Relaxed structures: Ta2Mo3S5Se5

Sheets with different numbers of layers were taken from layered Ta2Mo3S5Se5, stacked as in the bulk. Each sheet stands free in vacuum, and its atoms and in-plane lattice relaxed.

Ta2Mo3S5Se5 (Cm), relaxed in rVV10:
{"group": "Cm", "cell": {"a": 12.727, "b": 3.357, "c": 14.93, "beta": 105.95}, "sites": [["Mo", "2a", 0.102, 0.5, 0.203], ["Mo", "2a", 0.1995, 0, 0.3977], ["Mo", "2a", 0.3972, 0, 0.8011], ["S", "2a", 0.0554, 0.5, 0.3495], ["S", "2a", 0.1445, 0, 0.5434], ["S", "2a", 0.1837, 0, 0.1212], ["S", "2a", 0.3796, 0, 0.5123], ["S", "2a", 0.4549, 0.5, 0.1573], ["Se", "2a", 0.091, 0.5, 0.9171], ["Se", "2a", 0.2392, 0.5, 0.7494], ["Se", "2a", 0.295, 0.5, 0.315], ["Se", "2a", 0.34, 0, 0.9552], ["Se", "2a", 0.4862, 0.5, 0.7135], ["Ta", "2a", 0.0009, 0, 0.0067], ["Ta", "2a", 0.2928, 0.5, 0.5916]]}

A sheet of Ta2Mo3S5Se5 (Cm), 1 layer, relaxed in r2SCAN+D3(BJ):
15
Lattice="14.4325 -0.0024 0 -0.3805 3.2944 0 0 0 16.4592" pbc="T T F"
Se 3.828 0.442 6.544
Se 0.721 1.752 6.509
S 6.561 2.427 6.671
S 12.048 3.061 6.703
S 9.492 1.096 6.766
Ta 5.815 0.672 8.2
Mo 11.35 1.311 8.242
Mo 2.644 1.975 8.181
Ta 13.988 3.285 8.192
Mo 8.387 2.638 8.255
S 12.096 3.066 9.744
Se 3.811 0.44 9.827
S 6.508 2.421 9.761
Se 9.495 1.097 9.937
Se 0.736 1.754 9.865

A sheet of Ta2Mo3S5Se5 (Cm), 1 layer, relaxed in rVV10:
15
Lattice="14.6131 -0.0019 0 -0.3851 3.3348 0 0 0 16.4592" pbc="T T F"
Se 3.879 0.448 6.506
Se 0.731 1.774 6.476
S 6.642 2.457 6.648
S 9.612 1.11 6.746
S 12.197 3.098 6.677
Ta 5.885 0.68 8.198
Mo 11.493 1.327 8.242
Mo 2.683 1.999 8.18
Ta 14.154 3.324 8.19
Mo 8.492 2.67 8.254
S 6.588 2.451 9.782
S 12.248 3.104 9.769
Se 3.861 0.446 9.862
Se 0.745 1.776 9.894
Se 9.614 1.11 9.971

A sheet of Ta2Mo3S5Se5 (Cm), 2 layers, relaxed in r2SCAN+D3(BJ):
30
Lattice="14.4213 -0.0011 0 -0.3799 3.2894 0 0 0 22.7452" pbc="T T F"
Se 0.711 1.749 6.514
Se 3.829 0.442 6.554
S 6.562 2.425 6.698
S 12.016 3.054 6.733
S 9.48 1.095 6.805
Ta 5.809 0.671 8.224
Mo 2.639 1.971 8.19
Ta 13.962 3.279 8.202
Mo 11.333 1.309 8.289
Mo 8.375 2.634 8.297
Se 3.804 0.439 9.83
S 6.493 2.416 9.793
S 12.092 3.063 9.781
Se 0.731 1.751 9.861
Se 9.479 1.095 9.979
Se 2.66 1.974 12.837
Se 13.988 3.282 12.809
S 5.769 0.666 12.916
S 11.291 1.304 12.955
S 8.336 2.629 12.995
Mo 1.865 0.215 14.471
Mo 7.607 0.879 14.481
Ta 13.201 1.525 14.48
Ta 4.657 2.205 14.456
Mo 10.19 2.843 14.474
S 5.744 0.663 16.011
S 11.295 1.304 16.001
Se 2.667 1.975 16.112
Se 8.333 2.629 16.166
Se 13.999 3.283 16.165

A sheet of Ta2Mo3S5Se5 (Cm), 2 layers, relaxed in rVV10:
30
Lattice="14.6157 -0.0007 0 -0.3849 3.3329 0 0 0 22.7452" pbc="T T F"
Se 3.888 0.449 6.489
Se 0.724 1.772 6.452
S 6.654 2.457 6.65
S 12.176 3.095 6.681
S 9.612 1.11 6.761
Ta 5.891 0.68 8.197
Mo 2.684 1.999 8.16
Ta 14.141 3.322 8.169
Mo 11.489 1.327 8.265
Mo 8.492 2.669 8.274
Se 3.861 0.446 9.837
S 6.582 2.449 9.791
S 12.259 3.104 9.781
Se 0.743 1.774 9.859
Se 9.61 1.11 9.992
Se 2.695 2 12.829
Se 14.173 3.326 12.806
S 5.843 0.675 12.915
S 11.44 1.321 12.955
S 8.447 2.664 12.996
Mo 1.892 0.218 14.498
Mo 7.707 0.89 14.503
Ta 13.366 1.544 14.508
Ta 4.718 2.234 14.48
Mo 10.325 2.881 14.499
S 5.82 0.672 16.057
S 11.442 1.321 16.053
Se 2.704 2.001 16.173
Se 8.442 2.664 16.223
Se 14.186 3.327 16.225
